Relaxed structures: Y2FeCo3B4

A uniaxial stress strained Y2FeCo3B4 along [001]. Positive strain is tensile. Indices refer to the conventional cell of the ordered crystal (C222). On the tetragonal axes of the simpler crystal in which Fe and Co aren't told apart, [001] is of the type <110>. The atoms and the rest of the lattice relaxed, so that the only stress is the imposed one.

Y2FeCo3B4 (C222), relaxed in r2SCAN (VASP):
{"group": "C222", "cell": {"a": 5.05, "b": 9.319, "c": 5.051}, "sites": [["B", "8l", 0.2473, 0.4092, 0.2474], ["Co", "2a", 0, 0, 0], ["Co", "2c", 0, 0.5, 0.5], ["Co", "2d", 0, 0, 0.5], ["Fe", "2b", 0, 0.5, 0], ["Y", "4k", 0.25, 0.25, 0.75]]}

Y2FeCo3B4 (C222), relaxed in vdW-DF (SIESTA):
{"group": "C222", "cell": {"a": 5.123, "b": 9.454, "c": 5.123}, "sites": [["B", "8l", 0.2469, 0.0952, 0.253], ["Co", "2a", 0, 0, 0], ["Co", "2b", 0, 0.5, 0], ["Co", "2c", 0, 0.5, 0.5], ["Fe", "2d", 0, 0, 0.5], ["Y", "4k", 0.25, 0.25, 0.7502]]}

Y2FeCo3B4 (C222), +1.2% uniaxial strain along [001], relaxed in PBEsol (VASP):
{"group": "C222", "cell": {"a": 5.009, "b": 9.148, "c": 5.077}, "sites": [["B", "8l", 0.2476, 0.095, 0.2522], ["Co", "2a", 0, 0, 0], ["Co", "2b", 0, 0.5, 0], ["Co", "2c", 0, 0.5, 0.5], ["Fe", "2d", 0, 0, 0.5], ["Y", "4k", 0.25, 0.25, 0.75]]}

Y2FeCo3B4 (C222), +1.2% uniaxial strain along [001], relaxed in vdW-DF (SIESTA):
{"group": "C222", "cell": {"a": 5.116, "b": 9.421, "c": 5.185}, "sites": [["B", "8l", 0.2468, 0.4056, 0.247], ["Co", "2a", 0, 0, 0], ["Co", "2c", 0, 0.5, 0.5], ["Co", "2d", 0, 0, 0.5], ["Fe", "2b", 0, 0.5, 0], ["Y", "4k", 0.25, 0.25, 0.7498]]}

Y2FeCo3B4 (C222), +2.4% uniaxial strain along [001], relaxed in PBEsol (VASP):
{"group": "C222", "cell": {"a": 5.001, "b": 9.119, "c": 5.137}, "sites": [["B", "8l", 0.2475, 0.0943, 0.2523], ["Co", "2a", 0, 0, 0], ["Co", "2b", 0, 0.5, 0], ["Co", "2c", 0, 0.5, 0.5], ["Fe", "2d", 0, 0, 0.5], ["Y", "4k", 0.25, 0.25, 0.75]]}

Y2FeCo3B4 (C222), +2.4% uniaxial strain along [001], relaxed in vdW-DF (SIESTA):
{"group": "C222", "cell": {"a": 5.108, "b": 9.393, "c": 5.246}, "sites": [["B", "8l", 0.2467, 0.0935, 0.2531], ["Co", "2a", 0, 0, 0], ["Co", "2b", 0, 0.5, 0], ["Co", "2c", 0, 0.5, 0.5], ["Fe", "2d", 0, 0, 0.5], ["Y", "4k", 0.25, 0.25, 0.7501]]}

Y2FeCo3B4 (C222), +3.6% uniaxial strain along [001], relaxed in PBEsol (VASP):
{"group": "C222", "cell": {"a": 4.993, "b": 9.094, "c": 5.197}, "sites": [["B", "8l", 0.2474, 0.0936, 0.2523], ["Co", "2a", 0, 0, 0], ["Co", "2b", 0, 0.5, 0], ["Co", "2c", 0, 0.5, 0.5], ["Fe", "2d", 0, 0, 0.5], ["Y", "4k", 0.25, 0.25, 0.75]]}

Y2FeCo3B4 (C222), +3.6% uniaxial strain along [001], relaxed in r2SCAN (VASP):
{"group": "C222", "cell": {"a": 5.023, "b": 9.241, "c": 5.232}, "sites": [["B", "8l", 0.247, 0.0887, 0.2527], ["Co", "2a", 0, 0, 0], ["Co", "2b", 0, 0.5, 0], ["Co", "2c", 0, 0.5, 0.5], ["Fe", "2d", 0, 0, 0.5], ["Y", "4k", 0.25, 0.25, 0.7499]]}

Y2FeCo3B4 (C222), +3.6% uniaxial strain along [001], relaxed in vdW-DF (SIESTA):
{"group": "C222", "cell": {"a": 5.1, "b": 9.367, "c": 5.308}, "sites": [["B", "8l", 0.2466, 0.4073, 0.2469], ["Co", "2a", 0, 0, 0], ["Co", "2c", 0, 0.5, 0.5], ["Co", "2d", 0, 0, 0.5], ["Fe", "2b", 0, 0.5, 0], ["Y", "4k", 0.25, 0.25, 0.7498]]}

Y2FeCo3B4 (C222), +3.6% uniaxial strain along [001], other dimensions held, relaxed in PBEsol (VASP):
{"group": "C222", "cell": {"a": 5.016, "b": 9.182, "c": 5.197}, "sites": [["B", "8l", 0.2474, 0.092, 0.2523], ["Co", "2a", 0, 0, 0], ["Co", "2b", 0, 0.5, 0], ["Co", "2c", 0, 0.5, 0.5], ["Fe", "2d", 0, 0, 0.5], ["Y", "4k", 0.25, 0.25, 0.7499]]}

Y2FeCo3B4 (C222), +3.6% uniaxial strain along [001], other dimensions held, relaxed in vdW-DF (SIESTA):
{"group": "C222", "cell": {"a": 5.123, "b": 9.452, "c": 5.308}, "sites": [["B", "8l", 0.2467, 0.0913, 0.2532], ["Co", "2a", 0, 0, 0], ["Co", "2b", 0, 0.5, 0], ["Co", "2c", 0, 0.5, 0.5], ["Fe", "2d", 0, 0, 0.5], ["Y", "4k", 0.25, 0.25, 0.75]]}
